Relaxed structures: TiIrRhGa

One point defect at a time was put into TiIrRhGa: Rh-on-Ti antisite; Ga vacancy. The perfect cell has 32 atoms. Its lattice was held, and the atoms relaxed.

A neutral Rh-on-Ti antisite in TiIrRhGa (I-4m2), 32-atom cell, relaxed in r2SCAN:
{"group": "I-4m2", "cell": {"a": 8.179, "c": 13.555}, "sites": [["Ga", "2c", 0, 0.5, 0.25], ["Ga", "2d", 0, 0.5, 0.75], ["Ga", "4e", 0, 0, 0.2549], ["Ga", "8g", 0.2415, 0.2415, 0], ["Ir", "8i", 0, 0.2476, 0.1288], ["Ir", "8i", 0, 0.2495, 0.6227], ["Rh", "2a", 0, 0, 0], ["Rh", "8i", 0, 0.2485, 0.8693], ["Rh", "8i", 0, 0.2502, 0.3789], ["Ti", "2b", 0, 0, 0.5], ["Ti", "4f", 0, 0.5, 0.5002], ["Ti", "8h", 0.249, 0.251, 0.25]]}

A neutral Rh-on-Ti antisite in TiIrRhGa (I-4m2), 32-atom cell, relaxed in PBEsol:
{"group": "I-4m2", "cell": {"a": 8.122, "c": 13.565}, "sites": [["Ga", "2c", 0, 0.5, 0.25], ["Ga", "2d", 0, 0.5, 0.75], ["Ga", "4e", 0, 0, 0.2546], ["Ga", "8g", 0.242, 0.242, 0], ["Ir", "8i", 0, 0.2475, 0.1284], ["Ir", "8i", 0, 0.2496, 0.6228], ["Rh", "2a", 0, 0, 0], ["Rh", "8i", 0, 0.2484, 0.8698], ["Rh", "8i", 0, 0.2503, 0.3786], ["Ti", "2b", 0, 0, 0.5], ["Ti", "4f", 0, 0.5, 0.5002], ["Ti", "8h", 0.249, 0.251, 0.25]]}

A neutral Ga vacancy in TiIrRhGa (I-4m2), 32-atom cell, relaxed in r2SCAN:
{"group": "I-4m2", "cell": {"a": 8.179, "c": 13.555}, "sites": [["Ga", "2b", 0, 0, 0.5], ["Ga", "4f", 0, 0.5, 0.5007], ["Ga", "8h", 0.2492, 0.2508, 0.25], ["Ir", "8i", 0, 0.2481, 0.8728], ["Ir", "8i", 0, 0.2515, 0.3778], ["Rh", "8i", 0, 0.2472, 0.1254], ["Rh", "8i", 0, 0.25, 0.6221], ["Ti", "2c", 0, 0.5, 0.25], ["Ti", "2d", 0, 0.5, 0.75], ["Ti", "4e", 0, 0, 0.2515], ["Ti", "8g", 0.2406, 0.2406, 0]]}

A neutral Ga vacancy in TiIrRhGa (I-4m2), 32-atom cell, relaxed in PBEsol:
{"group": "I-4m2", "cell": {"a": 8.122, "c": 13.565}, "sites": [["Ga", "2b", 0, 0, 0.5], ["Ga", "4f", 0, 0.5, 0.5007], ["Ga", "8h", 0.2493, 0.2507, 0.25], ["Ir", "8i", 0, 0.2476, 0.8735], ["Ir", "8i", 0, 0.2514, 0.3775], ["Rh", "8i", 0, 0.247, 0.1249], ["Rh", "8i", 0, 0.2502, 0.6224], ["Ti", "2c", 0, 0.5, 0.25], ["Ti", "2d", 0, 0.5, 0.75], ["Ti", "4e", 0, 0, 0.2513], ["Ti", "8g", 0.2409, 0.2409, 0]]}
